Relaxed structures: MgCd2Zn2O5

In MgCd2Zn2O5, every Zn atom was replaced by Ni, Cu or Sn. Each began in the structure of MgCd2Zn2O5, and the atoms and the lattice relaxed within its symmetry.

MgCd2Zn2O5 (Cm), relaxed in PBEsol (our DFT code):
{"group": "Cm", "cell": {"a": 11.094, "b": 3.336, "c": 8.272, "beta": 119.34}, "sites": [["Cd", "2a", 0.0916, 0.5, 0.3917], ["Cd", "2a", 0.4072, 0, 0.6027], ["Mg", "2a", 0.288, 0.5, 0.1818], ["O", "2a", 0.0238, 0, 0.7784], ["O", "2a", 0.0941, 0.5, 0.1303], ["O", "2a", 0.2005, 0, 0.5741], ["O", "2a", 0.3077, 0.5, 0.9547], ["O", "2a", 0.3732, 0, 0.3191], ["Zn", "2a", 0.2142, 0, 0.8185], ["Zn", "2a", 0.4996, 0.5, 0.9987]]}

MgCd2Zn2O5 (Cm), relaxed in BEEF-vdW (VASP):
{"group": "Cm", "cell": {"a": 11.335, "b": 3.406, "c": 8.453, "beta": 119.22}, "sites": [["Cd", "2a", 0.0936, 0.5, 0.3984], ["Cd", "2a", 0.4089, 0, 0.6088], ["Mg", "2a", 0.2116, 0, 0.818], ["O", "2a", 0.1286, 0.5, 0.6842], ["O", "2a", 0.1916, 0, 0.0423], ["O", "2a", 0.3, 0.5, 0.4255], ["O", "2a", 0.4033, 0, 0.869], ["O", "2a", 0.4768, 0.5, 0.2222], ["Zn", "2a", 0.286, 0.5, 0.1809], ["Zn", "2a", 0.4996, 0.5, 0.0008]]}

MgCd2Zn2O5 (Cm), relaxed in HSE06 (our DFT code):
{"group": "Cm", "cell": {"a": 11.141, "b": 3.35, "c": 8.295, "beta": 119.42}, "sites": [["Cd", "2a", 0.0937, 0.5, 0.3973], ["Cd", "2a", 0.4088, 0, 0.6085], ["Mg", "2a", 0.2116, 0, 0.8179], ["O", "2a", 0.1267, 0.5, 0.6809], ["O", "2a", 0.1917, 0, 0.0438], ["O", "2a", 0.3001, 0.5, 0.4273], ["O", "2a", 0.4042, 0, 0.8682], ["O", "2a", 0.4775, 0.5, 0.2235], ["Zn", "2a", 0.2864, 0.5, 0.1818], ["Zn", "2a", 0.4994, 0.5, 0.001]]}

MgCd2Zn2O5 (Cm), relaxed in HISS (our DFT code):
{"group": "Cm", "cell": {"a": 11.078, "b": 3.332, "c": 8.246, "beta": 119.47}, "sites": [["Cd", "2a", 0.0913, 0.5, 0.3917], ["Cd", "2a", 0.4065, 0, 0.6035], ["Mg", "2a", 0.288, 0.5, 0.1816], ["O", "2a", 0.0227, 0, 0.7766], ["O", "2a", 0.0952, 0.5, 0.1319], ["O", "2a", 0.2, 0, 0.5725], ["O", "2a", 0.3083, 0.5, 0.9553], ["O", "2a", 0.3739, 0, 0.3202], ["Zn", "2a", 0.0007, 0, 0.9989], ["Zn", "2a", 0.2136, 0, 0.8179]]}

MgCd2Zn2O5 (Cm), relaxed in LDA (CP2K):
{"group": "Cm", "cell": {"a": 11.023, "b": 3.313, "c": 8.229, "beta": 119.31}, "sites": [["Cd", "2a", 0.0918, 0.5, 0.3921], ["Cd", "2a", 0.4078, 0, 0.6026], ["Mg", "2a", 0.2872, 0.5, 0.1806], ["O", "2a", 0.0251, 0, 0.7802], ["O", "2a", 0.0927, 0.5, 0.1294], ["O", "2a", 0.201, 0, 0.5753], ["O", "2a", 0.3075, 0.5, 0.9535], ["O", "2a", 0.3728, 0, 0.3188], ["Zn", "2a", 0.2149, 0, 0.8189], ["Zn", "2a", 0.4991, 0.5, 0.9986]]}

MgCd2Zn2O5 (Cm), relaxed in AM05 (SIESTA):
{"group": "Cm", "cell": {"a": 11.176, "b": 3.37, "c": 8.318, "beta": 119.83}, "sites": [["Cd", "2a", 0.0919, 0.5, 0.3952], ["Cd", "2a", 0.4084, 0, 0.6085], ["Mg", "2a", 0.2129, 0, 0.8191], ["O", "2a", 0.1271, 0.5, 0.6804], ["O", "2a", 0.1924, 0, 0.0462], ["O", "2a", 0.2992, 0.5, 0.4264], ["O", "2a", 0.4074, 0, 0.8709], ["O", "2a", 0.4748, 0.5, 0.2202], ["Zn", "2a", 0.0009, 0, 0.0015], ["Zn", "2a", 0.2851, 0.5, 0.1816]]}

MgCd2Ni2O5 (Cm), spin-polarized, relaxed in r2SCAN (our DFT code):
{"group": "Cm", "cell": {"a": 11.875, "b": 3.439, "c": 8.233, "beta": 132.93}, "sites": [["Cd", "2a", 0.0565, 0.5, 0.3488], ["Cd", "2a", 0.4189, 0, 0.635], ["Mg", "2a", 0.2534, 0.5, 0.143], ["Ni", "2a", 0.2327, 0, 0.8218], ["Ni", "2a", 0.493, 0.5, 0.9821], ["O", "2a", 0.051, 0.5, 0.0692], ["O", "2a", 0.0881, 0, 0.8637], ["O", "2a", 0.2037, 0, 0.5628], ["O", "2a", 0.3424, 0.5, 0.9991], ["O", "2a", 0.3602, 0, 0.3246]]}

MgCd2Ni2O5 (Cm), spin-polarized, relaxed in HSE06 (our DFT code):
{"group": "Cm", "cell": {"a": 11.745, "b": 3.515, "c": 8.271, "beta": 132.71}, "sites": [["Cd", "2a", 0.0797, 0.5, 0.3699], ["Cd", "2a", 0.4354, 0, 0.6422], ["Mg", "2a", 0.2416, 0, 0.8505], ["Ni", "2a", 0.0028, 0, 0.0073], ["Ni", "2a", 0.2678, 0.5, 0.1754], ["O", "2a", 0.1393, 0.5, 0.6802], ["O", "2a", 0.1691, 0, 0.0126], ["O", "2a", 0.2942, 0.5, 0.4357], ["O", "2a", 0.4273, 0.5, 0.1572], ["O", "2a", 0.4427, 0, 0.9189]]}

MgCd2Ni2O5 (Cm), spin-polarized, relaxed in HISS (our DFT code):
{"group": "Cm", "cell": {"a": 11.699, "b": 3.514, "c": 8.259, "beta": 132.9}, "sites": [["Cd", "2a", 0.0812, 0.5, 0.3733], ["Cd", "2a", 0.4327, 0, 0.6385], ["Mg", "2a", 0.2401, 0, 0.8497], ["Ni", "2a", 0.0011, 0, 0.0037], ["Ni", "2a", 0.2704, 0.5, 0.1768], ["O", "2a", 0.1377, 0.5, 0.681], ["O", "2a", 0.1727, 0, 0.0179], ["O", "2a", 0.293, 0.5, 0.434], ["O", "2a", 0.4331, 0.5, 0.1644], ["O", "2a", 0.4381, 0, 0.9108]]}

MgCd2Cu2O5 (Cm), spin-polarized, not the ground state, relaxed in r2SCAN (our DFT code):
{"group": "Cm", "cell": {"a": 11.765, "b": 3.545, "c": 8.301, "beta": 133.67}, "sites": [["Cd", "2a", 0.0749, 0.5, 0.3781], ["Cd", "2a", 0.4189, 0, 0.6155], ["Cu", "2a", 0.012, 0, 0.0109], ["Cu", "2a", 0.2699, 0.5, 0.1733], ["Mg", "2a", 0.247, 0, 0.8608], ["O", "2a", 0.1371, 0.5, 0.6906], ["O", "2a", 0.1976, 0, 0.0535], ["O", "2a", 0.2776, 0.5, 0.4146], ["O", "2a", 0.431, 0.5, 0.1567], ["O", "2a", 0.434, 0, 0.8959]]}

MgCd2Cu2O5 (Cm), spin-polarized, not the ground state, relaxed in HSE06 (our DFT code):
{"group": "Cm", "cell": {"a": 11.708, "b": 3.556, "c": 8.29, "beta": 132.95}, "sites": [["Cd", "2a", 0.0759, 0.5, 0.3789], ["Cd", "2a", 0.4176, 0, 0.6142], ["Cu", "2a", 0.0104, 0, 0.01], ["Cu", "2a", 0.2698, 0.5, 0.1721], ["Mg", "2a", 0.2438, 0, 0.8564], ["O", "2a", 0.1366, 0.5, 0.6902], ["O", "2a", 0.1967, 0, 0.0516], ["O", "2a", 0.2798, 0.5, 0.4169], ["O", "2a", 0.4326, 0, 0.8943], ["O", "2a", 0.4367, 0.5, 0.1655]]}

MgCd2Cu2O5 (Cm), spin-polarized, not the ground state, relaxed in HISS (our DFT code):
{"group": "Cm", "cell": {"a": 11.65, "b": 3.538, "c": 8.251, "beta": 132.99}, "sites": [["Cd", "2a", 0.0768, 0.5, 0.3796], ["Cd", "2a", 0.4175, 0, 0.6142], ["Cu", "2a", 0.0096, 0, 0.0094], ["Cu", "2a", 0.2702, 0.5, 0.1722], ["Mg", "2a", 0.2434, 0, 0.856], ["O", "2a", 0.1357, 0.5, 0.6891], ["O", "2a", 0.1961, 0, 0.0513], ["O", "2a", 0.2804, 0.5, 0.4173], ["O", "2a", 0.4323, 0, 0.8935], ["O", "2a", 0.438, 0.5, 0.1674]]}

MgCd2Sn2O5 (Cm), held on the lattice of MgCd2Zn2O5, relaxed in PBEsol (our DFT code):
{"group": "Cm", "cell": {"a": 11.094, "b": 3.336, "c": 8.272, "beta": 119.35}, "sites": [["Cd", "2a", 0.0865, 0.5, 0.4043], ["Cd", "2a", 0.4075, 0, 0.5937], ["Mg", "2a", 0.2953, 0.5, 0.2171], ["O", "2a", 0.0381, 0, 0.7273], ["O", "2a", 0.1079, 0.5, 0.1659], ["O", "2a", 0.2038, 0, 0.5575], ["O", "2a", 0.2222, 0.5, 0.9572], ["O", "2a", 0.3734, 0, 0.3157], ["Sn", "2a", 0.0118, 0, 0.9767], ["Sn", "2a", 0.2535, 0, 0.8347]]}

MgCd2Sn2O5 (Cm), held on the lattice of MgCd2Zn2O5, relaxed in r2SCAN (our DFT code):
{"group": "Cm", "cell": {"a": 11.106, "b": 3.337, "c": 8.291, "beta": 119.25}, "sites": [["Cd", "2a", 0.0857, 0.5, 0.3993], ["Cd", "2a", 0.4063, 0, 0.5945], ["Mg", "2a", 0.297, 0.5, 0.2155], ["O", "2a", 0.0383, 0, 0.7336], ["O", "2a", 0.1108, 0.5, 0.1638], ["O", "2a", 0.2007, 0, 0.5567], ["O", "2a", 0.2257, 0.5, 0.9577], ["O", "2a", 0.373, 0, 0.317], ["Sn", "2a", 0.0109, 0, 0.9794], ["Sn", "2a", 0.2517, 0, 0.8325]]}

MgCd2Sn2O5 (Cm), held on the lattice of MgCd2Zn2O5, relaxed in HSE06 (our DFT code):
{"group": "Cm", "cell": {"a": 11.142, "b": 3.35, "c": 8.295, "beta": 119.43}, "sites": [["Cd", "2a", 0.0835, 0.5, 0.3822], ["Cd", "2a", 0.4021, 0, 0.602], ["Mg", "2a", 0.3078, 0.5, 0.2146], ["O", "2a", 0.0346, 0, 0.7491], ["O", "2a", 0.1216, 0.5, 0.1583], ["O", "2a", 0.1889, 0, 0.5459], ["O", "2a", 0.2297, 0.5, 0.9536], ["O", "2a", 0.3774, 0, 0.3294], ["Sn", "2a", 0.0095, 0, 0.9916], ["Sn", "2a", 0.2449, 0, 0.8233]]}

MgCd2Sn2O5 (Cm), held on the lattice of MgCd2Zn2O5, relaxed in HISS (our DFT code):
{"group": "Cm", "cell": {"a": 11.079, "b": 3.332, "c": 8.245, "beta": 119.47}, "sites": [["Cd", "2a", 0.0996, 0.5, 0.395], ["Cd", "2a", 0.4163, 0, 0.6263], ["Mg", "2a", 0.1846, 0, 0.7895], ["O", "2a", 0.1201, 0.5, 0.6653], ["O", "2a", 0.2736, 0, 0.0555], ["O", "2a", 0.3188, 0.5, 0.4563], ["O", "2a", 0.3708, 0, 0.8455], ["O", "2a", 0.4684, 0.5, 0.2392], ["Sn", "2a", 0.2578, 0.5, 0.1799], ["Sn", "2a", 0.4901, 0.5, 0.9974]]}
